Monoclinic PtPdCu2 from first principles

The starting structure is that of RhPt (R-3m), with Rh replaced by Cu and half of the Pt replaced by Pd in one ordered arrangement.

PBE: plane-wave DFT (GPAW), gave the structure
SevenNet-l3i5: machine-learned potential, relaxed for itself

Computing times, on virtual CPUs of a shared server
Method | k-points | One run
PBE (GPAW) | 13×13×8 | 3.9 min on 4 CPUs
SevenNet-l3i5 | n/a | under 1 s on 1 CPU
One run is the wall time to compute the 4-atom cell from scratch, at fixed geometry with those k-points, plus any analysis of its bands, orbitals and charges, which differs between methods.

The density of states is a broadened average over interpolated bands, and can be 20% or more from the value at the Fermi level itself. The Fermi velocity is from interpolated bands, which at times puts it 10 to 20% too low.

The crystal is monoclinic, C2/m (No. 12), with a = 8.743 Å, b = 2.744 Å, c = 4.733 Å, β = 100.6°. Its sites are Cu 4i (0.249, 0, 0.749); Pd 2a (0, 0, 0); Pt 2d (0, 1/2, 1/2).

Property | PBE | SevenNet-l3i5
Formation energy (eV/atom) | −0.126 | −0.117
Volume per atom (Å³) | 13.95 | 13.89
Bulk modulus (GPa) | 173 | 178
Density of states at E_F (states/eV per atom) | 0.48 | n/a
Shear modulus (GPa) | 65 | 57
Debye temperature from elasticity (K) | 313 | 293
Highest phonon at Γ (cm⁻¹) | 233 | 211
Mean Fermi velocity (10⁵ m/s) | 6.0 | n/a

It has no band gap in PBE, and the states at the Fermi level are mainly Pt d and Pd d.

At 0 K, PBE finds no imaginary vibration at the zone centre.